Al2TaNbO8 (I-4m2)

This crystal was derived from B2TaNbO8 (I-4m2; itself made from BTaO4 by substitution) by replacing B by Al.

The geometry is from LDA (VASP, 520 eV cutoff) under symmetry constraints. Values from the machine-learned potential MACE-MPA-0 follow a separate relaxation.

Computing times, on virtual CPUs of a shared server
Method | k-points | One run
LDA (VASP) | 8×8×8 | 4.2 min on 1 CPU
MACE-MPA-0 | n/a | under 1 s on 1 CPU
One run is the wall time to compute the 12-atom cell from scratch, at fixed geometry with those k-points, plus any analysis of its bands, orbitals and charges, which differs between methods.

In LDA, the conduction edge lies off the points of symmetry and was only roughly located, which at times puts the electron mass 10% or more off.

data_Al2TaNbO8
_symmetry_space_group_name_H-M 'I-4m2'
_symmetry_Int_Tables_number 119
_cell_length_a 6.364
_cell_length_b 6.364
_cell_length_c 6.162
_cell_angle_alpha 90
_cell_angle_beta 90
_cell_angle_gamma 90
loop_
_atom_site_label
_atom_site_fract_x
_atom_site_fract_y
_atom_site_fract_z
Al1 0 0 0.5
Al2 0.5 0 0.25
O1 0 0.1899 0.3
O2 0.31 0 0.051
Nb1 0 0.5 0.25
Ta1 0 0 0

Ta has 8 O at 2.00 to 2.21 Å; Nb has 8 O at 2.00 to 2.21 Å; Al has 4 O at 1.72 to 1.73 Å.

Property | LDA | MACE-MPA-0
Band gap (eV) | 3.34 | n/a
Formation energy (eV/atom) | −3.208 | −2.908
Volume per atom (Å³) | 10.40 | 11.01
Bulk modulus (GPa) | n/a | 227
Harmonic-mean electron mass (m_e) | 1.753 | n/a
Harmonic-mean hole mass (m_e) | 2.10 | n/a

In LDA the gap is indirect; the valence edge is mainly O p; the conduction edge is mainly Nb d and Ta d.

At 0 K, MACE-MPA-0 finds no imaginary vibration at the zone centre.